Relaxed structures: ScGeTe

The outermost plane of Te on both faces of a (100) film of ScGeTe was replaced by S or Se. The film has 15 atoms in its cell. They relaxed, at the in-plane lattice that an earlier step gave it.

A (100) film of ScGeTe, about 10 Å thick (on the ordered crystal's own axes), relaxed in PBEsol:
15
Lattice="3.8325 0 0 0 8.6826 0 0 0 20.6649" pbc="T T F"
Te 0 3.414 6.231
Sc 0 6.327 6.719
Ge 1.916 8.509 6.681
Sc 1.916 2.313 8.227
Ge 0 0.066 8.337
Te 1.916 5.398 8.525
Ge 1.916 0.061 10.332
Te 0 3.115 10.332
Sc 0 6.552 10.332
Te 1.916 5.398 12.14
Ge 0 0.066 12.328
Sc 1.916 2.313 12.438
Sc 0 6.327 13.946
Ge 1.916 8.509 13.983
Te 0 3.414 14.434

A (100) film of ScGeTe, about 10 Å thick (on the ordered crystal's own axes), relaxed in r2SCAN:
15
Lattice="3.8325 0 0 0 8.6826 0 0 0 20.6649" pbc="T T F"
Te 0 3.41 6.066
Ge 1.916 8.481 6.636
Sc 0 6.289 6.664
Sc 1.916 2.343 8.144
Ge 0 0.091 8.266
Te 1.916 5.405 8.512
Ge 1.916 0.09 10.332
Te 0 3.068 10.332
Sc 0 6.583 10.332
Te 1.916 5.405 12.153
Ge 0 0.091 12.399
Sc 1.916 2.343 12.521
Sc 0 6.289 14
Ge 1.916 8.481 14.029
Te 0 3.41 14.599

A (100) film of ScGeTe, about 10 Å thick (on the ordered crystal's own axes), with S for the outermost Te, relaxed in PBEsol:
15
Lattice="3.8325 0 0 0 8.6826 0 0 0 21.2041" pbc="T T F"
S 0 3.497 6.707
Ge 1.916 8.037 6.883
Sc 0 5.998 6.99
Sc 1.916 2.538 8.101
Ge 0 0.211 8.328
Te 1.916 5.485 8.951
Ge 1.916 0.522 10.602
Te 0 2.789 10.602
Sc 0 6.94 10.602
Te 1.916 5.485 12.253
Ge 0 0.211 12.876
Sc 1.916 2.538 13.103
Sc 0 5.998 14.214
Ge 1.916 8.037 14.321
S 0 3.497 14.498

A (100) film of ScGeTe, about 10 Å thick (on the ordered crystal's own axes), with S for the outermost Te, relaxed in r2SCAN (doubtful: this method may have relaxed the cell to another structure than the given one):
15
Lattice="3.8325 0 0 0 8.6826 0 0 0 21.2041" pbc="T T F"
S 0 3.524 6.525
Ge 1.916 8.12 6.628
Sc 0 6.061 6.951
Sc 1.916 2.488 7.844
Ge 0 0.136 8.091
Te 1.916 5.443 8.928
Ge 1.916 0.629 10.602
Te 0 2.612 10.602
Sc 0 6.998 10.602
Te 1.916 5.443 12.277
Ge 0 0.136 13.113
Sc 1.916 2.488 13.36
Sc 0 6.061 14.253
Ge 1.916 8.12 14.576
S 0 3.524 14.679

A (100) film of ScGeTe, about 10 Å thick (on the ordered crystal's own axes), with Se for the outermost Te, relaxed in PBEsol:
15
Lattice="3.8325 0 0 0 8.6826 0 0 0 21.2041" pbc="T T F"
Se 0 3.445 6.668
Sc 0 6.061 6.967
Ge 1.916 8.209 7.001
Sc 1.916 2.455 8.332
Ge 0 0.214 8.535
Te 1.916 5.478 8.887
Ge 1.916 0.217 10.602
Te 0 3.096 10.602
Sc 0 6.745 10.602
Te 1.916 5.478 12.318
Ge 0 0.214 12.669
Sc 1.916 2.455 12.872
Sc 0 6.061 14.237
Ge 1.916 8.209 14.203
Se 0 3.445 14.536

A (100) film of ScGeTe, about 10 Å thick (on the ordered crystal's own axes), with Se for the outermost Te, relaxed in r2SCAN (doubtful: this method may have relaxed the cell to another structure than the given one):
15
Lattice="3.8325 0 0 0 8.6826 0 0 0 21.2041" pbc="T T F"
Se 0 3.497 6.36
Ge 1.916 8.182 6.64
Sc 0 6.119 6.946
Sc 1.916 2.437 7.88
Ge 0 0.141 8.13
Te 1.916 5.431 8.907
Ge 1.916 0.602 10.602
Te 0 2.611 10.602
Sc 0 6.955 10.602
Te 1.916 5.431 12.297
Ge 0 0.141 13.074
Sc 1.916 2.437 13.324
Sc 0 6.119 14.258
Ge 1.916 8.182 14.564
Se 0 3.497 14.844
